Computed properties of Zr2Si3Ge5 (R3m)

Zr2Si3Ge5 was built from Sn2Si3Ge5 (R3m; itself made from SiGe by substitution) by replacing Sn by Zr.

How was it computed?
The geometry is from PBE (VASP, 500 eV cutoff) under symmetry constraints. Single-point runs followed with r2SCAN+rVV10 (VASP). Values from the machine-learned potential PET-MAD-S 1.6 follow a separate relaxation.

Computing times, on virtual CPUs of a shared server
Method | k-points | One run
PBE (VASP) | 9×9×9 | 3 min on 8 CPUs
r2SCAN+rVV10 (VASP) | 9×9×9 | 8.7 min on 8 CPUs
PET-MAD-S 1.6 | n/a | under 1 s on 1 CPU
One run is the wall time to compute the 10-atom cell from scratch, at fixed geometry with those k-points, plus any analysis of its bands, orbitals and charges, which differs between methods.

A machine-learned potential finds that this structure, once disturbed, distorts and gains at least 300 meV per atom.

What does the calculation predict?
Band gap (eV): PBE gives 0.09, r2SCAN+rVV10 gives 0.18
Formation energy (eV/atom): PBE gives 0.165, PET-MAD-S 1.6 gives 0.140
Volume per atom (Å³): PBE gives 24.46, PET-MAD-S 1.6 gives 23.99

What is known of its stability?
At 0 K, PET-MAD-S 1.6 finds it unstable, with imaginary vibration at the zone centre (down to 57i cm⁻¹). In PBE it is unstable against its elements.

Where are the atoms?
The crystal is trigonal, R3m (No. 160, hexagonal axes), with a = 4.007 Å, c = 52.769 Å. Its sites are Si 3a (0, 0, 0.9938), 3a (0, 0, 0.2052), 3a (0, 0, 0.5994); Ge 3a (0, 0, 0.3428), 3a (0, 0, 0.7513), 3a (0, 0, 0.1595), 3a (0, 0, 0.5534), 3a (0, 0, 0.9477); Zr 3a (0, 0, 0.3950), 3a (0, 0, 0.8018). Zr has 4 Ge at 2.61 to 2.76 Å; Si has 4 Ge at 2.41 to 2.46 Å.